Crystal record: PtCd3Se3Te (P4/mmm)

PtCd3Se3Te was built from SnGe3Se3Te (P4/mmm; itself made from GeSe by substitution) by replacing Sn by Pt, then replacing Ge by Cd.

Structure relaxed by PBEsol in the program GPAW. Relaxed separately: the machine-learned potential PET-MAD-S 1.6.

Computing times, on virtual CPUs of a shared server
Method | k-points | One run
PBEsol (GPAW) | 7×7×7 | 1.8 min on 2 CPUs
PET-MAD-S 1.6 | n/a | under 1 s on 1 CPU
One run is the wall time to compute the 8-atom cell from scratch, at fixed geometry with those k-points, plus any analysis of its bands, orbitals and charges, which differs between methods.

A machine-learned potential finds that this structure, once disturbed, distorts and gains at least 26 meV per atom. The density of states is a broadened average over interpolated bands, and can be 20% or more from the value at the Fermi level itself. In a related crystal, the density of states at E_F still moved on a denser k-mesh.

Formation energy (eV/atom): PBEsol gives −0.267, PET-MAD-S 1.6 gives −0.365
Volume per atom (Å³): PBEsol gives 21.86, PET-MAD-S 1.6 gives 22.79
Bulk modulus (GPa): PET-MAD-S 1.6 gives 74
Density of states at E_F (states/eV per atom): PBEsol gives 0.28

It has no band gap in PBEsol.

At 0 K, PET-MAD-S 1.6 finds it unstable, with imaginary vibration at the zone centre (down to 53i cm⁻¹).

data_PtCd3Se3Te
_symmetry_space_group_name_H-M 'P4/mmm'
_symmetry_Int_Tables_number 123
_cell_length_a 5.608
_cell_length_b 5.608
_cell_length_c 5.56
_cell_angle_alpha 90
_cell_angle_beta 90
_cell_angle_gamma 90
loop_
_atom_site_label
_atom_site_fract_x
_atom_site_fract_y
_atom_site_fract_z
Cd1 0 0 0
Cd2 0 0.5 0.5
Se1 0 0 0.5
Se2 0 0.5 0
Pt1 0.5 0.5 0
Te1 0.5 0.5 0.5